Computed properties of Cr2Pt3 (I4/mmm)

This crystal was modelled from Cr2Rh3 (I4/mmm) by replacing Rh by Pt.

Structure relaxed by PBEsol in the program VASP. Relaxed separately: the machine-learned potential SevenNet-l3i5, MS0 (VASP) and r2SCAN (VASP).

Computing times, on virtual CPUs of a shared Intel Xeon server
Method | k-points | One run
PBEsol (VASP) | 14×14×14 | 3.6 min on 4 CPUs
MS0 (VASP) | 14×14×14 | 1.7 min on 16 CPUs
r2SCAN (VASP) | 14×14×14 | 2.5 min on 16 CPUs
SevenNet-l3i5 | n/a | under 1 s on 1 CPU
One run is the wall time to compute the 5-atom cell from scratch, at fixed geometry with those k-points, plus any analysis of its bands, orbitals and charges, which differs between methods.

MS0 is the first meta-GGA “made simple”. The density of states is a broadened average over interpolated bands, and can be 20% or more from the value at the Fermi level itself. The spins were started parallel, and another order may lie lower.

The crystal is tetragonal (I4/mmm). Its primitive cell in extended XYZ format, in Å:
5
Lattice="-1.8839 0 1.8839 -1.8839 0 -1.8839 0 -9.5067 1.8839" pbc="T T T"
Cr -1.884 -1.898 0
Cr -1.884 -7.609 1.884
Pt 0 0 0
Pt -1.884 -5.859 0
Pt -1.884 -3.647 1.884

Property | Method and value
Formation energy (eV/atom) | PBEsol gives −0.201, SevenNet-l3i5 gives −0.228
Spin moment per atom (μB) | PBEsol gives 0.15, MS0 gives 1.04, r2SCAN gives 1.38
Volume per atom (Å³) | PBEsol gives 13.50, SevenNet-l3i5 gives 14.15
Bulk modulus (GPa) | SevenNet-l3i5 gives 180
Density of states at E_F (states/eV per atom) | PBEsol gives 1.04, MS0 gives 0.76, r2SCAN gives 0.97

It has no band gap in PBEsol, and the states at the Fermi level are mainly Cr d and Pt d. With 19×19×19 k-points in place of 14×14×14, PBEsol gives a spin moment per atom of 0.19 μB.

At 0 K, SevenNet-l3i5 finds a vibration that is very soft or unstable.